Computed properties of ZrIrCuAl (P-43m)

This crystal was derived from ZrIrCuAl (F-43m) by rearranging the Al and Zr atoms into a pattern of space group P-43m.

How was it computed?
We optimised the atoms and lattice with plane-wave r2SCAN in VASP, keeping the symmetry. For comparison we relaxed it with PBEsol (GPAW) and the machine-learned potential PET-OMat-S.

Computing times, on virtual CPUs of a shared Intel Xeon server
Method | k-points | One run
r2SCAN (VASP) | 5×5×5 | not given
PBEsol (GPAW) | 5×5×5 | 3.1 min on 2 CPUs
SCAN (VASP) | 5×5×5 | not given
HLE17 (VASP) | 5×5×5 | not given
HSE06 (VASP) | 6×6×6 | not given
PET-OMat-S | n/a | under 1 s on 1 CPU
One run is the wall time to compute the 16-atom cell from scratch, at fixed geometry with those k-points, plus any analysis of its bands, orbitals and charges, which differs between methods. HSE06 (VASP) takes its exact exchange from every second k-point along each axis.

Optical values are for the mean permittivity over polarisations, from direct transitions, broadened by 0.1 eV or more, and lack excitons, local fields and phonons. They have a k-mesh of their own (8×8×8), which can leave them a few per cent off. Free electrons have Gaussian fillings of 0.2 eV here, and an assumed damping of 0.1 eV. In tests on known metals, the reflectance of orange or red light was typically 5 points off, but up to 30 in coloured ones such as copper and gold. In tests on known crystals, the index and extinction at 193 nm were typically 0.1 off, and at times 0.6.

What does the calculation predict?
Formation energy (eV/atom): r2SCAN gives −0.648, PBEsol gives −0.568, PET-OMat-S gives −0.611
Volume per atom (Å³): r2SCAN gives 15.66, PBEsol gives 15.43, PET-OMat-S gives 15.87
Reflectance at 589 nm (%): r2SCAN gives 36.3, PBEsol gives 42.4
Refractive index at 589 nm: r2SCAN gives 3.17, PBEsol gives 3.41
Extinction coefficient at 193 nm: r2SCAN gives 2.55, PBEsol gives 2.51
Bulk modulus (GPa): PET-OMat-S gives 148

It has no band gap in r2SCAN. It has none in HSE06 either.

What is known of its stability?
At 0 K, PET-OMat-S finds no imaginary vibration at the zone centre. In r2SCAN another ordering, of space group F-43m, lies 70 meV/atom lower.

Where are the atoms?
data_ZrIrCuAl
_symmetry_space_group_name_H-M 'P-43m'
_symmetry_Int_Tables_number 215
_cell_length_a 6.305
_cell_length_b 6.305
_cell_length_c 6.305
_cell_angle_alpha 90
_cell_angle_beta 90
_cell_angle_gamma 90
loop_
_atom_site_label
_atom_site_fract_x
_atom_site_fract_y
_atom_site_fract_z
Al1 0 0.5 0.5
Zr1 0 0 0
Cu1 0.2797 0.2797 0.2797
Zr2 0 0 0.5
Al2 0.5 0.5 0.5
Ir1 0.2505 0.2505 0.7495